Relaxed structures: SnSi11

Biaxial strain was applied to SnSi11 in the (001) plane. Positive strain is tensile. The atoms and the rest of the lattice relaxed, so that the only stress is the imposed one.

SnSi11 (C222), -1.5% biaxial strain in the (001) plane, relaxed in r2SCAN (VASP):
{"group": "C222", "cell": {"a": 2.676, "b": 6.754, "c": 21.169}, "sites": [["Si", "2a", 0, 0, 0], ["Si", "4i", 0, 0, 0.3214], ["Si", "4j", 0, 0.5, 0.1603], ["Si", "4k", 0.25, 0.25, 0.24], ["Si", "4k", 0.25, 0.25, 0.6029], ["Si", "4k", 0.25, 0.25, 0.92], ["Sn", "2c", 0, 0.5, 0.5]]}

SnSi11 (C222), -1.5% biaxial strain in the (001) plane, relaxed in PBEsol (VASP):
{"group": "C222", "cell": {"a": 2.633, "b": 6.764, "c": 21.193}, "sites": [["Si", "2a", 0, 0, 0], ["Si", "4i", 0, 0, 0.3211], ["Si", "4j", 0, 0.5, 0.1602], ["Si", "4k", 0.25, 0.25, 0.2401], ["Si", "4k", 0.25, 0.25, 0.6026], ["Si", "4k", 0.25, 0.25, 0.9201], ["Sn", "2c", 0, 0.5, 0.5]]}

SnSi11 (C222), -0.75% biaxial strain in the (001) plane, relaxed in r2SCAN (VASP):
{"group": "C222", "cell": {"a": 2.696, "b": 6.806, "c": 21.087}, "sites": [["Si", "2a", 0, 0, 0], ["Si", "4i", 0, 0, 0.3217], ["Si", "4j", 0, 0.5, 0.1604], ["Si", "4k", 0.25, 0.25, 0.2402], ["Si", "4k", 0.25, 0.25, 0.6026], ["Si", "4k", 0.25, 0.25, 0.9199], ["Sn", "2c", 0, 0.5, 0.5]]}

SnSi11 (C222), -0.75% biaxial strain in the (001) plane, relaxed in PBEsol (VASP):
{"group": "C222", "cell": {"a": 2.653, "b": 6.816, "c": 21.06}, "sites": [["Si", "2a", 0, 0, 0], ["Si", "4i", 0, 0, 0.3216], ["Si", "4j", 0, 0.5, 0.1605], ["Si", "4k", 0.25, 0.25, 0.2405], ["Si", "4k", 0.25, 0.25, 0.6021], ["Si", "4k", 0.25, 0.25, 0.9198], ["Sn", "2c", 0, 0.5, 0.5]]}

SnSi11 (C222), +0.75% biaxial strain in the (001) plane, relaxed in r2SCAN (VASP):
{"group": "C222", "cell": {"a": 2.737, "b": 6.909, "c": 20.902}, "sites": [["Si", "2a", 0, 0, 0], ["Si", "4i", 0, 0, 0.3224], ["Si", "4j", 0, 0.5, 0.1607], ["Si", "4k", 0.25, 0.25, 0.2407], ["Si", "4k", 0.25, 0.25, 0.6018], ["Si", "4k", 0.25, 0.25, 0.9197], ["Sn", "2c", 0, 0.5, 0.5]]}

SnSi11 (C222), +0.75% biaxial strain in the (001) plane, relaxed in PBEsol (VASP):
{"group": "C222", "cell": {"a": 2.693, "b": 6.919, "c": 20.88}, "sites": [["Si", "2a", 0, 0, 0], ["Si", "4i", 0, 0, 0.3221], ["Si", "4j", 0, 0.5, 0.1608], ["Si", "4k", 0.25, 0.25, 0.2408], ["Si", "4k", 0.25, 0.25, 0.6015], ["Si", "4k", 0.25, 0.25, 0.9196], ["Sn", "2c", 0, 0.5, 0.5]]}

SnSi11 (C222), +1.5% biaxial strain in the (001) plane, relaxed in r2SCAN (VASP):
{"group": "C222", "cell": {"a": 2.757, "b": 6.96, "c": 20.794}, "sites": [["Si", "2a", 0, 0, 0], ["Si", "4i", 0, 0, 0.3227], ["Si", "4j", 0, 0.5, 0.1609], ["Si", "4k", 0.25, 0.25, 0.2411], ["Si", "4k", 0.25, 0.25, 0.6014], ["Si", "4k", 0.25, 0.25, 0.9195], ["Sn", "2c", 0, 0.5, 0.5]]}

SnSi11 (C222), +1.5% biaxial strain in the (001) plane, relaxed in PBEsol (VASP):
{"group": "C222", "cell": {"a": 2.713, "b": 6.97, "c": 20.739}, "sites": [["Si", "2a", 0, 0, 0], ["Si", "4i", 0, 0, 0.3224], ["Si", "4j", 0, 0.5, 0.1608], ["Si", "4k", 0.25, 0.25, 0.241], ["Si", "4k", 0.25, 0.25, 0.6011], ["Si", "4k", 0.25, 0.25, 0.9196], ["Sn", "2c", 0, 0.5, 0.5]]}

SnSi11 (C222), +1.5% biaxial strain in the (001) plane, other dimensions held, relaxed in r2SCAN (VASP):
{"group": "C222", "cell": {"a": 2.757, "b": 6.96, "c": 21.008}, "sites": [["Si", "2a", 0, 0, 0], ["Si", "4i", 0, 0, 0.3223], ["Si", "4j", 0, 0.5, 0.1606], ["Si", "4k", 0.25, 0.25, 0.2406], ["Si", "4k", 0.25, 0.25, 0.6021], ["Si", "4k", 0.25, 0.25, 0.9197], ["Sn", "2c", 0, 0.5, 0.5]]}

SnSi11 (C222), +1.5% biaxial strain in the (001) plane, other dimensions held, relaxed in PBEsol (VASP):
{"group": "C222", "cell": {"a": 2.713, "b": 6.97, "c": 20.966}, "sites": [["Si", "2a", 0, 0, 0], ["Si", "4i", 0, 0, 0.3221], ["Si", "4j", 0, 0.5, 0.1607], ["Si", "4k", 0.25, 0.25, 0.2407], ["Si", "4k", 0.25, 0.25, 0.6017], ["Si", "4k", 0.25, 0.25, 0.9197], ["Sn", "2c", 0, 0.5, 0.5]]}
